Hg2Ge2PAs3 (P1)

This crystal was built from Hg2Ge2PAs3 (C2) by rearranging the P and As atoms into a pattern of space group P1.

We optimised the atoms and lattice with plane-wave r2SCAN in VASP. For comparison we relaxed it with the machine-learned potential SevenNet-l3i5.

Computing times, on virtual CPUs of a shared Intel Xeon server
Method | k-points | One run
r2SCAN (VASP) | 4×4×3 | not given
r2SCAN (GPAW) | 4×4×3 | 24 min on 8 CPUs
mBEEF (VASP) | 4×4×3 | not given
ωB97X (VASP) | 2×2×2 | not given
HSE06 (VASP) | 2×2×2 | not given
SevenNet-l3i5 | n/a | under 1 s on 1 CPU
One run is the wall time to compute the 16-atom cell from scratch, at fixed geometry with those k-points, plus any analysis of its bands, orbitals and charges, which differs between methods.

The formation energy's elemental references include orthorhombic P.

The crystal is triclinic (P1). Its primitive cell in extended XYZ format, in Å:
16
Lattice="6.3489 -2.9756 -0.0462 3.6358 2.9457 5.2163 -2.6871 -5.9247 5.2797" pbc="T T T"
P 2.306 -4.601 7.856
P 2.399 -1.367 1.463
As 5.007 -4.506 2.556
As 3.681 -7.191 5.22
As 3.645 -1.245 5.218
As 7.59 -1.39 3.741
As 1.221 -4.369 3.797
As 6.076 -4.381 6.659
Ge 4.199 -5.85 7.195
Ge 0.622 -2.839 1.961
Ge 3.089 0.075 3.214
Ge 3.096 -5.846 3.265
Hg 5.584 -2.894 4.542
Hg 2.866 -3.032 9.795
Hg 1.738 -2.961 5.985
Hg 4.336 -2.783 0.651

At 0 K, SevenNet-l3i5 finds no imaginary vibration at the zone centre.

Property | r2SCAN | SevenNet-l3i5
Formation energy (eV/atom) | 0.004 | 0.038
Volume per atom (Å³) | 24.65 | 25.76
Bulk modulus (GPa) | n/a | 59

It has no band gap in r2SCAN.